Relaxed structures: HfTi2VO8

Shear strain was applied to HfTi2VO8 between [010] and [001]. The strain is the decrease of the right angle between them, in hundredths of a radian. Indices refer to the conventional cell of the ordered crystal (Pmmm). Only the atoms relaxed in the strained cells.

HfTi2VO8 (Pmmm), +1.8% shear strain between [010] and [001], spin-polarized, relaxed in PBE:
{"group": "P2/m", "cell": {"a": 6.622, "b": 3.034, "c": 6.625, "beta": 91.03}, "sites": [["Hf", "1h", 0.5, 0.5, 0.5], ["O", "2m", 0.0028, 0, 0.1903], ["O", "2m", 0.4968, 0, 0.2932], ["O", "2n", 0.1864, 0.5, 0.5033], ["O", "2n", 0.3018, 0.5, 0.997], ["Ti", "1c", 0, 0, 0.5], ["Ti", "1d", 0.5, 0, 0], ["V", "1b", 0, 0.5, 0]]}

HfTi2VO8 (Pmmm), +3.6% shear strain between [010] and [001], spin-polarized, relaxed in PBE:
{"group": "P2/m", "cell": {"a": 6.623, "b": 3.034, "c": 6.626, "beta": 92.06}, "sites": [["Hf", "1h", 0.5, 0.5, 0.5], ["O", "2m", 0.0055, 0, 0.1904], ["O", "2m", 0.4938, 0, 0.2931], ["O", "2n", 0.1865, 0.5, 0.5064], ["O", "2n", 0.3017, 0.5, 0.9941], ["Ti", "1c", 0, 0, 0.5], ["Ti", "1d", 0.5, 0, 0], ["V", "1b", 0, 0.5, 0]]}

HfTi2VO8 (Pmmm), +5.4% shear strain between [010] and [001], spin-polarized, relaxed in PBE:
{"group": "P2/m", "cell": {"a": 6.624, "b": 3.034, "c": 6.627, "beta": 93.09}, "sites": [["Hf", "1h", 0.5, 0.5, 0.5], ["O", "2m", 0.0081, 0, 0.1905], ["O", "2m", 0.4909, 0, 0.293], ["O", "2n", 0.1867, 0.5, 0.5093], ["O", "2n", 0.3016, 0.5, 0.9913], ["Ti", "1c", 0, 0, 0.5], ["Ti", "1d", 0.5, 0, 0], ["V", "1b", 0, 0.5, 0]]}
